Cubic NbNiAl from first principles

NbNiAl was built from NbNiSn (F-43m) by replacing Sn by Al.

We optimised the atoms and lattice with plane-wave r2SCAN in our DFT code, keeping the symmetry. We then ran the hybrid HSE06 (our DFT code) and RPA@r2SCAN (VASP) on the result. For comparison we relaxed it with PBEsol (our DFT code).

Computing times, on virtual CPUs of a shared AMD EPYC server
Method | k-points | One run
r2SCAN (our DFT code) | 10×10×10 | 22 s on 1 CPU
PBEsol (our DFT code) | 10×10×10 | 18 s on 1 CPU
TPSS (VASP) | 10×10×10 | not given
TM (VASP) | 10×10×10 | not given
HSE06 (our DFT code) | 10×10×10 | 32 s on 4 CPUs
RPA@r2SCAN (VASP) | n/a | not given
One run is the wall time to compute the 3-atom cell from scratch, at fixed geometry with those k-points, plus any analysis of its bands, orbitals and charges, which differs between methods. The RPA's time for a cell covers about twenty starts of its program, on the primitive cell and several k-meshes, which count as one run.

The properties listed below are for a state with no moment on Ni. The RPA's numerical error is about 5 meV per atom in a crystal with a clear gap and 15 in one without, or at times three times that, so it doesn't resolve smaller differences. Its formation energies count from magnetic elements whose own energies can be 0.1 to 0.2 eV per atom off.

Property | Method and value
Band gap (eV) | r2SCAN gives 0.11, HSE06 gives 0.00, PBEsol gives 0.00
Formation energy (eV/atom) | r2SCAN gives −0.406, PBEsol gives −0.359, RPA@r2SCAN gives −0.337
Volume per atom (Å³) | r2SCAN gives 15.81, PBEsol gives 15.58
Bulk modulus (GPa) | PBEsol gives 163
Shear modulus (GPa) | PBEsol gives 85
Debye temperature from elasticity (K) | PBEsol gives 487
Highest TO phonon at Γ (cm⁻¹) | PBEsol gives 329

The r2SCAN gap is so narrow that the bands may be crossed or inverted. The machine-learned potential MACE-MPA-0 disagrees on the shear modulus, giving 63 GPa.

At 0 K, PBEsol finds no imaginary vibration at the zone centre.

{"space_group": "F-43m (No. 216)", "abc_angstrom": [5.746, 5.746, 5.746], "angles": [90, 90, 90], "sites": [["Ni", "4c", 0.25, 0.25, 0.25], ["Nb", "4a", 0, 0, 0], ["Al", "4b", 0, 0, 0.5]]}